Relaxed structures: Sn3S4Te2

In Sn3S4Te2, every Sn atom was replaced by Ge or Zr. Each began in the structure of Sn3S4Te2, and the atoms and the lattice relaxed within its symmetry.

Sn3S4Te2 (P3m1), relaxed in r2SCAN+rVV10 (our DFT code):
{"group": "P3m1", "cell": {"a": 3.796, "c": 18.793}, "sites": [["S", "1a", 0, 0, 0.2496], ["S", "1c", "2/3", "1/3", 0.0947], ["S", "1c", "2/3", "1/3", 0.4008], ["S", "1c", "2/3", "1/3", 0.7488], ["Sn", "1b", "1/3", "2/3", 0.0186], ["Sn", "1b", "1/3", "2/3", 0.3247], ["Sn", "1b", "1/3", "2/3", 0.6721], ["Te", "1a", 0, 0, 0.5723], ["Te", "1a", 0, 0, 0.9184]]}

Sn3S4Te2 (P3m1), relaxed in rVV10 (our DFT code):
{"group": "P3m1", "cell": {"a": 3.865, "c": 18.522}, "sites": [["S", "1a", 0, 0, 0.2453], ["S", "1c", "2/3", "1/3", 0.0998], ["S", "1c", "2/3", "1/3", 0.4031], ["S", "1c", "2/3", "1/3", 0.7533], ["Sn", "1b", "1/3", "2/3", 0.0211], ["Sn", "1b", "1/3", "2/3", 0.3236], ["Sn", "1b", "1/3", "2/3", 0.6733], ["Te", "1a", 0, 0, 0.5666], ["Te", "1a", 0, 0, 0.9138]]}

Sn3S4Te2 (P3m1), relaxed in LDA (VASP):
{"group": "P3m1", "cell": {"a": 3.742, "c": 17.997}, "sites": [["S", "1a", 0, 0, 0.2442], ["S", "1c", "2/3", "1/3", 0.1], ["S", "1c", "2/3", "1/3", 0.4049], ["S", "1c", "2/3", "1/3", 0.7557], ["Sn", "1b", "1/3", "2/3", 0.0197], ["Sn", "1b", "1/3", "2/3", 0.324], ["Sn", "1b", "1/3", "2/3", 0.6741], ["Te", "1a", 0, 0, 0.5662], ["Te", "1a", 0, 0, 0.9113]]}

Sn3S4Te2 (P3m1), relaxed in vdW-DF3-opt2 (Quantum ESPRESSO):
{"group": "P3m1", "cell": {"a": 3.798, "c": 18.469}, "sites": [["S", "1a", 0, 0, 0.2454], ["S", "1c", "2/3", "1/3", 0.0992], ["S", "1c", "2/3", "1/3", 0.4025], ["S", "1c", "2/3", "1/3", 0.7524], ["Sn", "1b", "1/3", "2/3", 0.0207], ["Sn", "1b", "1/3", "2/3", 0.3235], ["Sn", "1b", "1/3", "2/3", 0.673], ["Te", "1a", 0, 0, 0.568], ["Te", "1a", 0, 0, 0.9154]]}

Ge3S4Te2 (P3m1), relaxed in rVV10 (our DFT code):
{"group": "P3m1", "cell": {"a": 3.529, "c": 19.488}, "sites": [["Ge", "1b", "1/3", "2/3", 0.0344], ["Ge", "1b", "1/3", "2/3", 0.3238], ["Ge", "1b", "1/3", "2/3", 0.6787], ["S", "1a", 0, 0, 0.2518], ["S", "1c", "2/3", "1/3", 0.1034], ["S", "1c", "2/3", "1/3", 0.3968], ["S", "1c", "2/3", "1/3", 0.7487], ["Te", "1a", 0, 0, 0.5539], ["Te", "1a", 0, 0, 0.9085]]}

Ge3S4Te2 (P3m1), relaxed in LDA (VASP):
{"group": "P3m1", "cell": {"a": 3.419, "c": 18.571}, "sites": [["Ge", "1b", "1/3", "2/3", 0.0296], ["Ge", "1b", "1/3", "2/3", 0.3254], ["Ge", "1b", "1/3", "2/3", 0.6769], ["S", "1a", 0, 0, 0.2508], ["S", "1c", "2/3", "1/3", 0.1021], ["S", "1c", "2/3", "1/3", 0.4011], ["S", "1c", "2/3", "1/3", 0.7505], ["Te", "1a", 0, 0, 0.5561], ["Te", "1a", 0, 0, 0.9076]]}

Ge3S4Te2 (P3m1), relaxed in vdW-DF3-opt2 (Quantum ESPRESSO):
{"group": "P3m1", "cell": {"a": 3.46, "c": 19.113}, "sites": [["Ge", "1b", "1/3", "2/3", 0.0315], ["Ge", "1b", "1/3", "2/3", 0.3246], ["Ge", "1b", "1/3", "2/3", 0.6774], ["S", "1a", 0, 0, 0.2519], ["S", "1c", "2/3", "1/3", 0.1015], ["S", "1c", "2/3", "1/3", 0.398], ["S", "1c", "2/3", "1/3", 0.7484], ["Te", "1a", 0, 0, 0.5567], ["Te", "1a", 0, 0, 0.91]]}

Zr3S4Te2 (P3m1), relaxed in r2SCAN+rVV10 (our DFT code) (doubtful: two programs disagree under rVV10):
{"group": "P3m1", "cell": {"a": 3.766, "c": 18.654}, "sites": [["S", "1a", 0, 0, 0.2511], ["S", "1c", "2/3", "1/3", 0.0908], ["S", "1c", "2/3", "1/3", 0.4017], ["S", "1c", "2/3", "1/3", 0.7463], ["Te", "1a", 0, 0, 0.5718], ["Te", "1a", 0, 0, 0.9167], ["Zr", "1b", "1/3", "2/3", 0.0202], ["Zr", "1b", "1/3", "2/3", 0.3262], ["Zr", "1b", "1/3", "2/3", 0.6752]]}

Zr3S4Te2 (P3m1), relaxed in LDA (VASP):
{"group": "P3m1", "cell": {"a": 3.666, "c": 18.068}, "sites": [["S", "1a", 0, 0, 0.2481], ["S", "1c", "2/3", "1/3", 0.0942], ["S", "1c", "2/3", "1/3", 0.4063], ["S", "1c", "2/3", "1/3", 0.7505], ["Te", "1a", 0, 0, 0.5672], ["Te", "1a", 0, 0, 0.9117], ["Zr", "1b", "1/3", "2/3", 0.02], ["Zr", "1b", "1/3", "2/3", 0.3269], ["Zr", "1b", "1/3", "2/3", 0.6753]]}

Zr3S4Te2 (P3m1), relaxed in vdW-DF3-opt2 (Quantum ESPRESSO):
{"group": "P3m1", "cell": {"a": 3.741, "c": 18.444}, "sites": [["S", "1a", 0, 0, 0.2489], ["S", "1c", "2/3", "1/3", 0.0929], ["S", "1c", "2/3", "1/3", 0.4038], ["S", "1c", "2/3", "1/3", 0.7483], ["Te", "1a", 0, 0, 0.5696], ["Te", "1a", 0, 0, 0.9148], ["Zr", "1b", "1/3", "2/3", 0.0204], ["Zr", "1b", "1/3", "2/3", 0.3261], ["Zr", "1b", "1/3", "2/3", 0.6751]]}

Ge3S4Te2 (P3m1), held on the lattice of Sn3S4Te2, relaxed in r2SCAN+rVV10 (our DFT code) (doubtful: two programs disagree under rVV10):
{"group": "P3m1", "cell": {"a": 3.796, "c": 18.802}, "sites": [["Ge", "1b", "1/3", "2/3", 0.0238], ["Ge", "1b", "1/3", "2/3", 0.3214], ["Ge", "1b", "1/3", "2/3", 0.6708], ["S", "1a", 0, 0, 0.2536], ["S", "1c", "2/3", "1/3", 0.0929], ["S", "1c", "2/3", "1/3", 0.39], ["S", "1c", "2/3", "1/3", 0.7406], ["Te", "1a", 0, 0, 0.5772], ["Te", "1a", 0, 0, 0.9295]]}

Ge3S4Te2 (P3m1), held on the lattice of Sn3S4Te2, relaxed in rVV10 (our DFT code) (doubtful: two programs disagree under rVV10):
{"group": "P3m1", "cell": {"a": 3.865, "c": 18.519}, "sites": [["Ge", "1b", "1/3", "2/3", 0.0346], ["Ge", "1b", "1/3", "2/3", 0.3204], ["Ge", "1b", "1/3", "2/3", 0.6767], ["S", "1a", 0, 0, 0.2484], ["S", "1c", "2/3", "1/3", 0.1038], ["S", "1c", "2/3", "1/3", 0.3935], ["S", "1c", "2/3", "1/3", 0.747], ["Te", "1a", 0, 0, 0.5591], ["Te", "1a", 0, 0, 0.9166]]}

Ge3S4Te2 (P3m1), held on the lattice of Sn3S4Te2, relaxed in vdW-DF3-opt2 (Quantum ESPRESSO):
{"group": "P3m1", "cell": {"a": 3.798, "c": 18.46}, "sites": [["Ge", "1b", "1/3", "2/3", 0.0294], ["Ge", "1b", "1/3", "2/3", 0.3155], ["Ge", "1b", "1/3", "2/3", 0.6746], ["S", "1a", 0, 0, 0.2448], ["S", "1c", "2/3", "1/3", 0.1001], ["S", "1c", "2/3", "1/3", 0.3865], ["S", "1c", "2/3", "1/3", 0.7458], ["Te", "1a", 0, 0, 0.5746], ["Te", "1a", 0, 0, 0.9288]]}
